Relaxed structures: Zn2Hg2SeTe3

In Zn2Hg2SeTe3, every Zn atom was replaced by Mg, Mn or Pb. Each began in the structure of Zn2Hg2SeTe3, and the atoms and the lattice relaxed within its symmetry.

Zn2Hg2SeTe3 (Cm), relaxed in r2SCAN (VASP):
{"group": "Cm", "cell": {"a": 7.649, "b": 4.415, "c": 14.649, "beta": 100.01}, "sites": [["Hg", "2a", 0.2475, 0.5, 0.2421], ["Hg", "2a", 0.2527, 0, 0.7583], ["Se", "2a", 0.4403, 0.5, 0.8212], ["Te", "2a", 0.182, 0.5, 0.0478], ["Te", "2a", 0.1881, 0, 0.5624], ["Te", "2a", 0.4409, 0, 0.3223], ["Zn", "2a", 0.0024, 0.5, 0.5052], ["Zn", "2a", 0.4961, 0.5, 0.9907]]}

Mg2Hg2SeTe3 (R3m), relaxed in PBEsol (VASP) (doubtful: it relaxed to a cell whose proportions differ from the given one's by over 8%):
{"group": "R3m", "cell": {"a": 4.527, "c": 43.812}, "sites": [["Hg", "3a", 0, 0, 0.2538], ["Hg", "3a", 0, 0, 0.7483], ["Mg", "3a", 0, 0, 0.5019], ["Mg", "3a", 0, 0, 0.9966], ["Se", "3a", 0, 0, 0.9379], ["Te", "3a", 0, 0, 0.1893], ["Te", "3a", 0, 0, 0.4381], ["Te", "3a", 0, 0, 0.6843]]}

Mn2Hg2SeTe3 (started in Cm), spin-polarized, relaxed in PBEsol (VASP) (doubtful: it relaxed to a cell whose proportions differ from the given one's by over 8%):
{"group": "R3m", "cell": {"a": 4.466, "c": 42.849}, "sites": [["Hg", "3a", 0, 0, 0.2521], ["Hg", "3a", 0, 0, 0.7464], ["Mn", "3a", 0, 0, 0.0032], ["Mn", "3a", 0, 0, 0.4978], ["Se", "3a", 0, 0, 0.0607], ["Te", "3a", 0, 0, 0.3173], ["Te", "3a", 0, 0, 0.5599], ["Te", "3a", 0, 0, 0.8125]]}

Pb2Hg2SeTe3 (Cm), relaxed in r2SCAN (VASP):
{"group": "Cm", "cell": {"a": 7.848, "b": 4.531, "c": 15.433, "beta": 90.01}, "sites": [["Hg", "2a", 0.4371, 0, 0.7644], ["Hg", "2a", 0.4377, 0, 0.2503], ["Pb", "2a", 0.1039, 0, 0.9622], ["Pb", "2a", 0.1045, 0, 0.476], ["Se", "2a", 0.2706, 0.5, 0.8242], ["Te", "2a", 0.271, 0.5, 0.3249], ["Te", "2a", 0.4373, 0, 0.0675], ["Te", "2a", 0.4378, 0, 0.5804]]}

Pb2Hg2SeTe3 (started in Cm), relaxed in PBEsol (VASP) (doubtful: it relaxed to a cell whose proportions differ from the given one's by over 8%):
{"group": "P3m1", "cell": {"a": 4.482, "c": 15.155}, "sites": [["Hg", "1c", "2/3", "1/3", 0.2346], ["Hg", "1c", "2/3", "1/3", 0.7494], ["Pb", "1b", "1/3", "2/3", 0.0407], ["Pb", "1b", "1/3", "2/3", 0.5263], ["Se", "1a", 0, 0, 0.1732], ["Te", "1a", 0, 0, 0.6726], ["Te", "1c", "2/3", "1/3", 0.42], ["Te", "1c", "2/3", "1/3", 0.9333]]}

Mn2Hg2SeTe3 (Cm), held on the lattice of Zn2Hg2SeTe3, spin-polarized, relaxed in r2SCAN (VASP):
{"group": "Cm", "cell": {"a": 7.65, "b": 4.414, "c": 14.656, "beta": 100.03}, "sites": [["Hg", "2a", 0.2481, 0.5, 0.2427], ["Hg", "2a", 0.2536, 0, 0.7594], ["Mn", "2a", 0.0011, 0.5, 0.5053], ["Mn", "2a", 0.4959, 0.5, 0.9895], ["Se", "2a", 0.4395, 0.5, 0.8172], ["Te", "2a", 0.1832, 0.5, 0.0507], ["Te", "2a", 0.188, 0, 0.5656], ["Te", "2a", 0.4405, 0, 0.3197]]}

Mn2Hg2SeTe3 (Cm), held on the lattice of Zn2Hg2SeTe3, spin-polarized, relaxed in PBEsol (VASP) (doubtful: it relaxed to a cell whose proportions differ from the given one's by over 8%):
{"group": "Cm", "cell": {"a": 7.591, "b": 4.383, "c": 14.529, "beta": 100.06}, "sites": [["Hg", "2a", 0.2471, 0.5, 0.2423], ["Hg", "2a", 0.2528, 0, 0.7589], ["Mn", "2a", 0.0009, 0.5, 0.5056], ["Mn", "2a", 0.4979, 0.5, 0.9896], ["Se", "2a", 0.4396, 0.5, 0.8192], ["Te", "2a", 0.1843, 0.5, 0.049], ["Te", "2a", 0.1869, 0, 0.5633], ["Te", "2a", 0.4405, 0, 0.3221]]}
